Relaxed structures: CdHgSe2

One point defect at a time was put into CdHgSe2: Se-on-Hg antisite; Cd-on-Hg antisite. The perfect cell has 28 atoms. Its lattice was held, and the atoms relaxed.

A neutral Se-on-Hg antisite in CdHgSe2 (R3m), 28-atom cell, relaxed in PBE:
{"group": "R3", "cell": {"a": 11.662, "c": 21.539}, "sites": [["Cd", "3a", 0, 0, 0.4301], ["Cd", "9b", 0.0449, 0.2251, 0.0966], ["Cd", "9b", 0.1424, 0.7167, 0.4259], ["Hg", "9b", 0.046, 0.2371, 0.6003], ["Hg", "9b", 0.1529, 0.7199, 0.9329], ["Se", "3a", 0, 0, 0.0508], ["Se", "3a", 0, 0, 0.5551], ["Se", "3a", 0, 0, 0.8882], ["Se", "9b", 0.05, 0.2416, 0.7241], ["Se", "9b", 0.0533, 0.2419, 0.2213], ["Se", "9b", 0.1374, 0.7138, 0.5505], ["Se", "9b", 0.1463, 0.7191, 0.0569]]}

A neutral Cd-on-Hg antisite in CdHgSe2 (R3m), 28-atom cell, relaxed in PBE:
{"group": "R3", "cell": {"a": 11.662, "c": 21.539}, "sites": [["Cd", "3a", 0, 0, 0.4281], ["Cd", "3a", 0, 0, 0.9291], ["Cd", "9b", 0.0477, 0.2377, 0.0947], ["Cd", "9b", 0.143, 0.7143, 0.4282], ["Hg", "9b", 0.048, 0.2385, 0.5953], ["Hg", "9b", 0.1428, 0.715, 0.9287], ["Se", "3a", 0, 0, 0.0536], ["Se", "3a", 0, 0, 0.553], ["Se", "9b", 0.0477, 0.2383, 0.7212], ["Se", "9b", 0.0481, 0.2381, 0.2195], ["Se", "9b", 0.1426, 0.7141, 0.0546], ["Se", "9b", 0.1445, 0.7139, 0.5531]]}
